Relaxed structures: Pb2SSe

In strained Pb2SSe, one Pb atom in 14 was replaced by Sb or Bi. All runs used one cell of 28 atoms, in which the atoms and the lattice normal to the strained plane relaxed.

Pb2SSe (R-3m), under +1.5% of biaxial strain in the (0001) plane ({111} on the underlying cubic axes), relaxed in SCAN (VASP):
{"group": "R-3m", "cell": {"a": 4.308, "c": 20.871}, "sites": [["Pb", "6c", 0, 0, 0.2468], ["S", "3b", 0, 0, 0.5], ["Se", "3a", 0, 0, 0]]}

Sb substituting for Pb in Pb2SSe (R-3m), under +1.5% of biaxial strain in the (0001) plane ({111} on the underlying cubic axes), 1 in 14, relaxed in PBEsol (VASP):
{"group": "R3", "cell": {"a": 11.397, "c": 20.393}, "sites": [["Pb", "3a", 0, 0, 0.3744], ["Pb", "9b", 0.0464, 0.8094, 0.5478], ["Pb", "9b", 0.0466, 0.8076, 0.0419], ["Pb", "9b", 0.1439, 0.4293, 0.8813], ["Pb", "9b", 0.1446, 0.429, 0.3749], ["S", "3a", 0, 0, 0.6283], ["S", "9b", 0.0499, 0.8105, 0.2944], ["S", "9b", 0.1564, 0.4505, 0.6234], ["Sb", "3a", 0, 0, 0.8839], ["Se", "3a", 0, 0, 0.1281], ["Se", "9b", 0.0414, 0.815, 0.7958], ["Se", "9b", 0.1434, 0.4273, 0.128]]}

Bi substituting for Pb in Pb2SSe (R-3m), under +1.5% of biaxial strain in the (0001) plane ({111} on the underlying cubic axes), 1 in 14, relaxed in PBEsol (VASP) (doubtful):
{"group": "R3", "cell": {"a": 11.397, "c": 20.477}, "sites": [["Bi", "3a", 0, 0, 0.8812], ["Pb", "3a", 0, 0, 0.3744], ["Pb", "9b", 0.046, 0.8097, 0.5479], ["Pb", "9b", 0.049, 0.8101, 0.041], ["Pb", "9b", 0.1435, 0.4303, 0.8811], ["Pb", "9b", 0.1439, 0.4279, 0.3743], ["S", "3a", 0, 0, 0.6284], ["S", "9b", 0.0494, 0.8104, 0.2946], ["S", "9b", 0.1503, 0.4421, 0.6257], ["Se", "3a", 0, 0, 0.1277], ["Se", "9b", 0.0428, 0.814, 0.7958], ["Se", "9b", 0.1433, 0.4278, 0.1282]]}

Bi substituting for Pb in Pb2SSe (R-3m), under +1.5% of biaxial strain in the (0001) plane ({111} on the underlying cubic axes), 1 in 14, relaxed in SCAN (VASP):
{"group": "R3", "cell": {"a": 11.397, "c": 20.82}, "sites": [["Bi", "3a", 0, 0, 0.8806], ["Pb", "3a", 0, 0, 0.3746], ["Pb", "9b", 0.0455, 0.8095, 0.5476], ["Pb", "9b", 0.0499, 0.8117, 0.0407], ["Pb", "9b", 0.1429, 0.4306, 0.881], ["Pb", "9b", 0.1453, 0.4282, 0.3747], ["S", "3a", 0, 0, 0.6283], ["S", "9b", 0.0499, 0.8109, 0.2944], ["S", "9b", 0.1498, 0.4417, 0.626], ["Se", "3a", 0, 0, 0.1277], ["Se", "9b", 0.0423, 0.8137, 0.796], ["Se", "9b", 0.1438, 0.4277, 0.1283]]}
